Computed properties of ZrTi3N4O2 (Cm)

This crystal was built from Hf2N2O (C2/m) by replacing Hf by Ti, then replacing 25% of the Ti by Zr in an ordered pattern.

How was it computed?
We optimised the atoms and lattice with plane-wave HSE06 in our DFT code, keeping the symmetry. We then ran MS-B86bl (VASP) on the result. For comparison we relaxed it with r2SCAN (our DFT code) and the machine-learned potential MACE-MPA-0.

Computing times, on virtual CPUs of a shared Intel Xeon server
Method | k-points | One run
HSE06 (our DFT code) | 4×4×3 | 3 min on 1 CPU
r2SCAN (our DFT code) | 7×7×5 | 2 min on 1 CPU
MS-B86bl (VASP) | 7×7×5 | not given
r2SCAN+rVV10 (our DFT code) | 7×7×5 | 1.8 min on 1 CPU
r2SCANh (our DFT code) | 4×4×3 | 3.4 min on 1 CPU
MACE-MPA-0 | n/a | under 1 s on 1 CPU
One run is the wall time to compute the 10-atom cell from scratch, at fixed geometry with those k-points, plus any analysis of its bands, orbitals and charges, which differs between methods. Semilocal runs correct the energies, forces and stresses of HSE06 (our DFT code) and r2SCANh (our DFT code) for a coarse k-mesh, and a single run's time leaves them out.

MS-B86bl is a meta-GGA “made simple”, meant for molecules on metals. MS-B86bl typically makes a semiconductor's gap 0.8 eV too narrow. The HSE06 k-mesh is coarse, which can put its gap about 0.05 eV off.

Where are the atoms?
The crystal is monoclinic (Cm). Its primitive cell in POSCAR format:
ZrTi3N4O2
1.0
4.7916 -2.0313 0.028
4.7916 2.0313 0.028
-2.6244 0 5.8766
N O Zr Ti
4 2 1 3
Direct
0.1654 0.1654 0.0581
0.8354 0.8354 0.9375
0.4779 0.4779 0.7751
0.5219 0.5219 0.2087
0.1424 0.1424 0.6321
0.8541 0.8541 0.4034
0.0347 0.0347 0.2908
0.9717 0.9717 0.7135
0.3323 0.3323 0.9215
0.6643 0.6643 0.0592

Zr has 4 N at 2.09 to 2.31 and 2 O at 2.02 to 2.13 Å.

What is known of its stability?
At 0 K, HSE06 finds no imaginary vibration at the zone centre.

What does the calculation predict?
Property | Method and value
Band gap (eV) | HSE06 gives 1.38, r2SCAN gives 0.69, MS-B86bl gives 0.66
Formation energy (eV/atom) | HSE06 gives −2.071, r2SCAN gives −2.175, MACE-MPA-0 gives −1.985
Volume per atom (Å³) | HSE06 gives 11.47, r2SCAN gives 11.57, MACE-MPA-0 gives 11.92
Bulk modulus (GPa) | MACE-MPA-0 gives 138
Harmonic-mean hole mass (m_e) | r2SCAN gives 0.36
Shear modulus (GPa) | MACE-MPA-0 gives 78

In HSE06 the gap is indirect. PBEsol in our DFT code disagrees on the bulk modulus, giving 183 GPa.